Relaxed structures: HfTaSi2C4

In HfTaSi2C4, every Ta atom was replaced by Cr or Nb. Each began in the structure of HfTaSi2C4, and the atoms and the lattice relaxed within its symmetry.

HfTaSi2C4 (P3m1), relaxed in vdW-DF-cx (VASP):
{"group": "P3m1", "cell": {"a": 3.265, "c": 10.954}, "sites": [["C", "1a", 0, 0, 0.5107], ["C", "1a", 0, 0, 0.998], ["C", "1b", "1/3", "2/3", 0.2239], ["C", "1c", "2/3", "1/3", 0.7738], ["Hf", "1b", "1/3", "2/3", 0.4283], ["Si", "1a", 0, 0, 0.1757], ["Si", "1c", "2/3", "1/3", 0.9461], ["Ta", "1a", 0, 0, 0.6955]]}

HfTaSi2C4 (P3m1), relaxed in rMS-RPBEl (VASP):
{"group": "P3m1", "cell": {"a": 3.277, "c": 10.977}, "sites": [["C", "1a", 0, 0, 0.5107], ["C", "1a", 0, 0, 0.9979], ["C", "1b", "1/3", "2/3", 0.2242], ["C", "1c", "2/3", "1/3", 0.7734], ["Hf", "1b", "1/3", "2/3", 0.4293], ["Si", "1a", 0, 0, 0.1754], ["Si", "1c", "2/3", "1/3", 0.9457], ["Ta", "1a", 0, 0, 0.6954]]}

HfTaSi2C4 (P3m1), relaxed in r2SCAN+rVV10 (our DFT code):
{"group": "P3m1", "cell": {"a": 3.265, "c": 10.915}, "sites": [["C", "1a", 0, 0, 0.5107], ["C", "1a", 0, 0, 0.9977], ["C", "1b", "1/3", "2/3", 0.224], ["C", "1c", "2/3", "1/3", 0.7735], ["Hf", "1b", "1/3", "2/3", 0.4293], ["Si", "1a", 0, 0, 0.1752], ["Si", "1c", "2/3", "1/3", 0.9456], ["Ta", "1a", 0, 0, 0.6961]]}

HfTaSi2C4 (P3m1), relaxed in WC (SIESTA):
{"group": "P3m1", "cell": {"a": 3.269, "c": 10.94}, "sites": [["C", "1a", 0, 0, 0.5108], ["C", "1a", 0, 0, 0.9977], ["C", "1b", "1/3", "2/3", 0.2252], ["C", "1c", "2/3", "1/3", 0.7723], ["Hf", "1b", "1/3", "2/3", 0.429], ["Si", "1a", 0, 0, 0.176], ["Si", "1c", "2/3", "1/3", 0.9456], ["Ta", "1a", 0, 0, 0.6953]]}

HfCrSi2C4 (P3m1), spin-polarized, relaxed in r2SCAN (our DFT code):
{"group": "P3m1", "cell": {"a": 3.214, "c": 10.662}, "sites": [["C", "1a", 0, 0, 0.5218], ["C", "1a", 0, 0, 0.9931], ["C", "1b", "1/3", "2/3", 0.2259], ["C", "1c", "2/3", "1/3", 0.7612], ["Cr", "1a", 0, 0, 0.7028], ["Hf", "1b", "1/3", "2/3", 0.4357], ["Si", "1a", 0, 0, 0.1736], ["Si", "1c", "2/3", "1/3", 0.9378]]}

HfCrSi2C4 (P3m1), spin-polarized, relaxed in PBEsol (our DFT code):
{"group": "P3m1", "cell": {"a": 3.197, "c": 10.59}, "sites": [["C", "1a", 0, 0, 0.5255], ["C", "1a", 0, 0, 0.9921], ["C", "1b", "1/3", "2/3", 0.2261], ["C", "1c", "2/3", "1/3", 0.7584], ["Cr", "1a", 0, 0, 0.7025], ["Hf", "1b", "1/3", "2/3", 0.4364], ["Si", "1a", 0, 0, 0.1743], ["Si", "1c", "2/3", "1/3", 0.9368]]}

HfCrSi2C4 (P3m1), spin-polarized, relaxed in vdW-DF-cx (VASP):
{"group": "P3m1", "cell": {"a": 3.206, "c": 10.63}, "sites": [["C", "1a", 0, 0, 0.5253], ["C", "1a", 0, 0, 0.9923], ["C", "1b", "1/3", "2/3", 0.2261], ["C", "1c", "2/3", "1/3", 0.7586], ["Cr", "1a", 0, 0, 0.7024], ["Hf", "1b", "1/3", "2/3", 0.4361], ["Si", "1a", 0, 0, 0.1743], ["Si", "1c", "2/3", "1/3", 0.9368]]}

HfCrSi2C4 (P3m1), spin-polarized, relaxed in rMS-RPBEl (VASP):
{"group": "P3m1", "cell": {"a": 3.227, "c": 10.715}, "sites": [["C", "1a", 0, 0, 0.5213], ["C", "1a", 0, 0, 0.9934], ["C", "1b", "1/3", "2/3", 0.2261], ["C", "1c", "2/3", "1/3", 0.7614], ["Cr", "1a", 0, 0, 0.7023], ["Hf", "1b", "1/3", "2/3", 0.4354], ["Si", "1a", 0, 0, 0.1739], ["Si", "1c", "2/3", "1/3", 0.9381]]}

HfCrSi2C4 (P3m1), spin-polarized, relaxed in r2SCAN+rVV10 (our DFT code):
{"group": "P3m1", "cell": {"a": 3.208, "c": 10.642}, "sites": [["C", "1a", 0, 0, 0.522], ["C", "1a", 0, 0, 0.9931], ["C", "1b", "1/3", "2/3", 0.226], ["C", "1c", "2/3", "1/3", 0.7609], ["Cr", "1a", 0, 0, 0.7028], ["Hf", "1b", "1/3", "2/3", 0.4357], ["Si", "1a", 0, 0, 0.1737], ["Si", "1c", "2/3", "1/3", 0.9378]]}

HfCrSi2C4 (P3m1), spin-polarized, relaxed in HSE06 (our DFT code):
{"group": "P3m1", "cell": {"a": 3.217, "c": 10.654}, "sites": [["C", "1a", 0, 0, 0.521], ["C", "1a", 0, 0, 0.9931], ["C", "1b", "1/3", "2/3", 0.2256], ["C", "1c", "2/3", "1/3", 0.7617], ["Cr", "1a", 0, 0, 0.7033], ["Hf", "1b", "1/3", "2/3", 0.4358], ["Si", "1a", 0, 0, 0.1731], ["Si", "1c", "2/3", "1/3", 0.9384]]}

HfNbSi2C4 (P3m1), relaxed in vdW-DF-cx (VASP):
{"group": "P3m1", "cell": {"a": 3.263, "c": 10.953}, "sites": [["C", "1a", 0, 0, 0.511], ["C", "1a", 0, 0, 0.9979], ["C", "1b", "1/3", "2/3", 0.2238], ["C", "1c", "2/3", "1/3", 0.7741], ["Hf", "1b", "1/3", "2/3", 0.428], ["Nb", "1a", 0, 0, 0.6957], ["Si", "1a", 0, 0, 0.1755], ["Si", "1c", "2/3", "1/3", 0.946]]}

HfNbSi2C4 (P3m1), relaxed in rMS-RPBEl (VASP):
{"group": "P3m1", "cell": {"a": 3.278, "c": 10.978}, "sites": [["C", "1a", 0, 0, 0.5106], ["C", "1a", 0, 0, 0.9979], ["C", "1b", "1/3", "2/3", 0.2241], ["C", "1c", "2/3", "1/3", 0.7738], ["Hf", "1b", "1/3", "2/3", 0.4289], ["Nb", "1a", 0, 0, 0.6957], ["Si", "1a", 0, 0, 0.1753], ["Si", "1c", "2/3", "1/3", 0.9457]]}

HfNbSi2C4 (P3m1), relaxed in r2SCAN+rVV10 (our DFT code):
{"group": "P3m1", "cell": {"a": 3.266, "c": 10.926}, "sites": [["C", "1a", 0, 0, 0.5103], ["C", "1a", 0, 0, 0.9979], ["C", "1b", "1/3", "2/3", 0.2238], ["C", "1c", "2/3", "1/3", 0.7743], ["Hf", "1b", "1/3", "2/3", 0.4287], ["Nb", "1a", 0, 0, 0.6962], ["Si", "1a", 0, 0, 0.175], ["Si", "1c", "2/3", "1/3", 0.9458]]}

HfNbSi2C4 (P3m1), relaxed in HSE06 (our DFT code):
{"group": "P3m1", "cell": {"a": 3.271, "c": 10.894}, "sites": [["C", "1a", 0, 0, 0.5115], ["C", "1a", 0, 0, 0.9972], ["C", "1b", "1/3", "2/3", 0.2237], ["C", "1c", "2/3", "1/3", 0.7729], ["Hf", "1b", "1/3", "2/3", 0.4297], ["Nb", "1a", 0, 0, 0.697], ["Si", "1a", 0, 0, 0.1746], ["Si", "1c", "2/3", "1/3", 0.9454]]}

HfNbSi2C4 (P3m1), relaxed in WC (SIESTA):
{"group": "P3m1", "cell": {"a": 3.268, "c": 10.961}, "sites": [["C", "1a", 0, 0, 0.51], ["C", "1a", 0, 0, 0.9981], ["C", "1b", "1/3", "2/3", 0.2251], ["C", "1c", "2/3", "1/3", 0.7735], ["Hf", "1b", "1/3", "2/3", 0.4283], ["Nb", "1a", 0, 0, 0.6951], ["Si", "1a", 0, 0, 0.1759], ["Si", "1c", "2/3", "1/3", 0.9459]]}

HfCrSi2C4 (P3m1), held on the lattice of HfTaSi2C4, spin-polarized, relaxed in r2SCAN (our DFT code):
{"group": "P3m1", "cell": {"a": 3.271, "c": 10.929}, "sites": [["C", "1a", 0, 0, 0.5204], ["C", "1a", 0, 0, 0.9935], ["C", "1b", "1/3", "2/3", 0.2267], ["C", "1c", "2/3", "1/3", 0.7618], ["Cr", "1a", 0, 0, 0.702], ["Hf", "1b", "1/3", "2/3", 0.4365], ["Si", "1a", 0, 0, 0.1733], ["Si", "1c", "2/3", "1/3", 0.9377]]}

HfCrSi2C4 (P3m1), held on the lattice of HfTaSi2C4, spin-polarized, relaxed in PBEsol (our DFT code):
{"group": "P3m1", "cell": {"a": 3.256, "c": 10.911}, "sites": [["C", "1a", 0, 0, 0.5239], ["C", "1a", 0, 0, 0.9927], ["C", "1b", "1/3", "2/3", 0.2273], ["C", "1c", "2/3", "1/3", 0.7591], ["Cr", "1a", 0, 0, 0.7011], ["Hf", "1b", "1/3", "2/3", 0.4373], ["Si", "1a", 0, 0, 0.174], ["Si", "1c", "2/3", "1/3", 0.9367]]}

HfCrSi2C4 (P3m1), held on the lattice of HfTaSi2C4, spin-polarized, relaxed in vdW-DF-cx (VASP):
{"group": "P3m1", "cell": {"a": 3.265, "c": 10.954}, "sites": [["C", "1a", 0, 0, 0.5236], ["C", "1a", 0, 0, 0.993], ["C", "1b", "1/3", "2/3", 0.2274], ["C", "1c", "2/3", "1/3", 0.7594], ["Cr", "1a", 0, 0, 0.7008], ["Hf", "1b", "1/3", "2/3", 0.4369], ["Si", "1a", 0, 0, 0.174], ["Si", "1c", "2/3", "1/3", 0.9368]]}

HfCrSi2C4 (P3m1), held on the lattice of HfTaSi2C4, spin-polarized, relaxed in rMS-RPBEl (VASP):
{"group": "P3m1", "cell": {"a": 3.277, "c": 10.977}, "sites": [["C", "1a", 0, 0, 0.52], ["C", "1a", 0, 0, 0.9939], ["C", "1b", "1/3", "2/3", 0.2269], ["C", "1c", "2/3", "1/3", 0.7621], ["Cr", "1a", 0, 0, 0.7014], ["Hf", "1b", "1/3", "2/3", 0.4361], ["Si", "1a", 0, 0, 0.1736], ["Si", "1c", "2/3", "1/3", 0.938]]}

HfCrSi2C4 (P3m1), held on the lattice of HfTaSi2C4, spin-polarized, relaxed in r2SCAN+rVV10 (our DFT code):
{"group": "P3m1", "cell": {"a": 3.265, "c": 10.915}, "sites": [["C", "1a", 0, 0, 0.5206], ["C", "1a", 0, 0, 0.9935], ["C", "1b", "1/3", "2/3", 0.2268], ["C", "1c", "2/3", "1/3", 0.7616], ["Cr", "1a", 0, 0, 0.7019], ["Hf", "1b", "1/3", "2/3", 0.4364], ["Si", "1a", 0, 0, 0.1735], ["Si", "1c", "2/3", "1/3", 0.9377]]}

HfCrSi2C4 (P3m1), held on the lattice of HfTaSi2C4, spin-polarized, relaxed in HSE06 (our DFT code):
{"group": "P3m1", "cell": {"a": 3.271, "c": 10.901}, "sites": [["C", "1a", 0, 0, 0.5196], ["C", "1a", 0, 0, 0.9936], ["C", "1b", "1/3", "2/3", 0.2262], ["C", "1c", "2/3", "1/3", 0.7624], ["Cr", "1a", 0, 0, 0.7025], ["Hf", "1b", "1/3", "2/3", 0.4364], ["Si", "1a", 0, 0, 0.1729], ["Si", "1c", "2/3", "1/3", 0.9384]]}
